Computed properties of Hf4Mo3C3N4 (I4mm)

This crystal was modelled from Hf4Zr3C3N4 (I4mm; itself made from HfN by substitution) by replacing Zr by Mo.

Structure relaxed by PBE in the program VASP. Relaxed separately: the machine-learned potential PET-OMat-S.

Computing times, on virtual CPUs of a shared server
Method | k-points | One run
PBE (VASP) | 9×9×9 | 3.4 min on 8 CPUs
PET-OMat-S | n/a | under 1 s on 1 CPU
One run is the wall time to compute the 14-atom cell from scratch, at fixed geometry with those k-points, plus any analysis of its bands, orbitals and charges, which differs between methods.

A machine-learned potential finds that this structure, once disturbed, distorts and gains at least 13 meV per atom. The density of states is a broadened average over interpolated bands, and can be 20% or more from the value at the Fermi level itself. The formation energy's elemental references include diamond-cubic C.

Method | Formation energy (eV/atom) | Volume per atom (Å³) | Density of states within 0.4 eV of E_F (states/eV per atom)
PBE | −0.780 | 11.39 | 0.53
PET-OMat-S | −0.810 | 11.34 | n/a

It has no band gap in PBE, and the states at the Fermi level are mainly Mo d.

At 0 K, PET-OMat-S finds it unstable, with imaginary vibration at the zone centre (down to 131i cm⁻¹).

The crystal is tetragonal (I4mm). Its primitive cell in fractional coordinates:
a, b, c = 3.194, 3.194, 15.789 Å; α, β, γ = 95.8°, 84.2°, 90°
C 0.9278 0.0722 0.1444
C 0.7894 0.2106 0.4213
C 0.2141 0.7859 0.5719
N 0.3582 0.6418 0.2835
N 0.6417 0.3583 0.7166
N 0.0694 0.9306 0.8613
N 0.5014 0.4986 0.9973
Mo 0.9934 0.0066 0.0132
Mo 0.8607 0.1393 0.2787
Mo 0.1449 0.8551 0.7102
Hf 0.428 0.572 0.1441
Hf 0.2874 0.7126 0.4253
Hf 0.7126 0.2874 0.5748
Hf 0.5713 0.4287 0.8574